Computed properties of Pd5Cu2Sb (I4/mmm)

The starting structure is a calculated one from the Alexandria database (agm005842526).

r2SCAN: meta-GGA DFT (our DFT code), gave the structure
HSE06: hybrid DFT (our DFT code), at the r2SCAN geometry
PBEsol: plane-wave DFT (our DFT code), relaxed for itself
SevenNet-0: machine-learned potential, relaxed for itself

Computing times, on virtual CPUs of a shared AMD EPYC server
Method | k-points | One run
r2SCAN (our DFT code) | 9×9×9 | 78 s on 1 CPU
r2SCAN (VASP) | 9×9×9 | not given
PBEsol (our DFT code) | 9×9×9 | 54 s on 1 CPU
r2SCAN+SOC (our DFT code) | 9×9×9 | 1.8 min on 2 CPUs
HSE06 (our DFT code) | 9×9×9 | 1.9 min on 16 CPUs
SevenNet-0 | n/a | under 1 s on 1 CPU
PBEsol+DMFT (w2dynamics) | 8×8×8 | not given
One run is the wall time to compute the 8-atom cell from scratch, at fixed geometry with those k-points, plus any analysis of its bands, orbitals and charges, which differs between methods. DMFT's k-points and times are for primitive cells, which can have fewer atoms, and one run covers its bands and all the iterations of its loop.

HSE06 tends to make a metal's bands too wide and its moments too large, so a GGA is often nearer to measurement. The density of states is a broadened average over interpolated bands, and can be 20% or more from the value at the Fermi level itself.

Tetragonal, I4/mmm (No. 139), with a = 4.063 Å, c = 14.216 Å
Cu 4e (0, 0, 0.2489)
Pd 2a (0, 0, 0), 8g (0, 1/2, 0.1358)
Sb 2b (0, 0, 1/2)

Formation energy (eV/atom): r2SCAN gives −0.275, PBEsol gives −0.278, SevenNet-0 gives −0.250
Volume per atom (Å³): r2SCAN gives 14.67, PBEsol gives 14.36, SevenNet-0 gives 15.07
Bulk modulus (GPa): PBEsol gives 183, SevenNet-0 gives 162
Density of states at E_F (states/eV per atom): r2SCAN gives 0.41, HSE06 gives 0.32, PBEsol gives 0.43
Shear modulus (GPa): PBEsol gives 54, SevenNet-0 gives 36
Debye temperature from elasticity (K): PBEsol gives 301, SevenNet-0 gives 248
Highest phonon at Γ (cm⁻¹): PBEsol gives 232, SevenNet-0 gives 187

It has no band gap in r2SCAN. It has none in HSE06 either. Dynamical mean-field theory (PBEsol+DMFT in w2dynamics; U = 5.1 eV and J = 0.7 eV on Pd d; a static U of 2 eV on Sb p) describes the paramagnet at 600 K. Such results depend on U and J, and some true Mott insulators stay metals. The paramagnet is a Fermi liquid. It has a mass enhancement of 1.0 and no large unscreened d moment.

At 0 K, PBEsol finds no imaginary vibration at the zone centre.